Relaxed structures: HfGeO4

Films of HfGeO4 with (100) faces were cut to different thicknesses. Each has the bulk's composition, and bare surfaces. Indices refer to the conventional cell of the ordered crystal (Cmmm). The in-plane lattice was held at the bulk's, and all atoms relaxed.

The (100) surface of HfGeO4 (Cmmm), 9.9 Å film, relaxed in PBE:
18
Lattice="3.0772 0 0 0 6.7162 0 0 0 22.3296" pbc="T T F"
O 0 0 6.565
O 1.539 2.177 7.698
O 1.539 4.539 7.698
Hf 1.539 0 7.759
Ge 0 3.358 7.96
O 0 0 9.29
O 0 3.358 9.776
Ge 0 0 11.165
O 1.539 1.285 11.165
Hf 1.539 3.358 11.165
O 1.539 5.431 11.165
O 0 3.358 12.554
O 0 0 13.04
Ge 0 3.358 14.37
Hf 1.539 0 14.57
O 1.539 2.177 14.632
O 1.539 4.539 14.632
O 0 0 15.765

The (100) surface of HfGeO4 (Cmmm), 13.2 Å film, relaxed in PBE:
24
Lattice="3.0772 0 0 0 6.7162 0 0 0 25.6196" pbc="T T F"
O 0 0 6.442
Hf 1.539 0 7.632
O 1.539 2.173 7.744
O 1.539 4.543 7.744
Ge 0 3.358 8.048
O 0 0 9.172
O 0 3.358 9.849
Ge 0 0 11.002
O 1.539 1.251 11.128
O 1.539 5.465 11.128
Hf 1.539 3.358 11.299
O 0 3.358 12.611
O 0 0 13.009
Hf 1.539 0 14.321
O 1.539 2.107 14.492
O 1.539 4.609 14.492
Ge 0 3.358 14.618
O 0 0 15.77
O 0 3.358 16.448
Ge 0 0 17.571
O 1.539 1.185 17.876
O 1.539 5.531 17.876
Hf 1.539 3.358 17.988
O 0 3.358 19.177

The (100) surface of HfGeO4 (Cmmm), 16.5 Å film, relaxed in PBE:
30
Lattice="3.0772 0 0 0 6.7162 0 0 0 28.9097" pbc="T T F"
O 0 0 6.512
Hf 1.539 0 7.703
O 1.539 2.175 7.713
O 1.539 4.541 7.713
Ge 0 3.358 7.993
O 0 0 9.242
O 0 3.358 9.799
Ge 0 0 11.096
O 1.539 1.259 11.164
Hf 1.539 3.358 11.223
O 1.539 5.457 11.164
O 0 3.358 12.549
O 0 0 13.07
Hf 1.539 0 14.455
O 1.539 2.13 14.455
Ge 0 3.358 14.455
O 1.539 4.586 14.455
O 0 0 15.84
O 0 3.358 16.361
O 1.539 1.259 17.746
Hf 1.539 3.358 17.687
O 1.539 5.457 17.746
Ge 0 0 17.814
O 0 3.358 19.11
O 0 0 19.668
Ge 0 3.358 20.916
Hf 1.539 0 21.207
O 1.539 2.175 21.197
O 1.539 4.541 21.197
O 0 0 22.398
